Relaxed structures: SnGeO4

In SnGeO4, every Sn atom was replaced by Ti, Zr or Pb. Each began in the structure of SnGeO4, and the atoms and the lattice relaxed within its symmetry.

ZrGeO4 (Pmn21), relaxed in PBEsol (VASP):
{"group": "Pmn2_1", "cell": {"a": 3.094, "b": 9.316, "c": 4.615}, "sites": [["Ge", "2a", 0, 0.112, 0.0036], ["O", "2a", 0, 0.2577, 0.2822], ["O", "2a", 0, 0.4657, 0.6963], ["O", "2a", 0, 0.7959, 0.3216], ["O", "2a", 0, 0.9795, 0.6964], ["Zr", "2a", 0, 0.6387, 0.9999]]}

PbGeO4 (Pmn21), held on the lattice of SnGeO4, relaxed in PBEsol (VASP):
{"group": "Pmn2_1", "cell": {"a": 3.066, "b": 9.234, "c": 4.574}, "sites": [["Ge", "2a", 0, 0.1083, 0.9989], ["O", "2a", 0, 0.2656, 0.2442], ["O", "2a", 0, 0.4495, 0.7432], ["O", "2a", 0, 0.8138, 0.3056], ["O", "2a", 0, 0.9679, 0.7128], ["Pb", "2a", 0, 0.643, 0.9953]]}
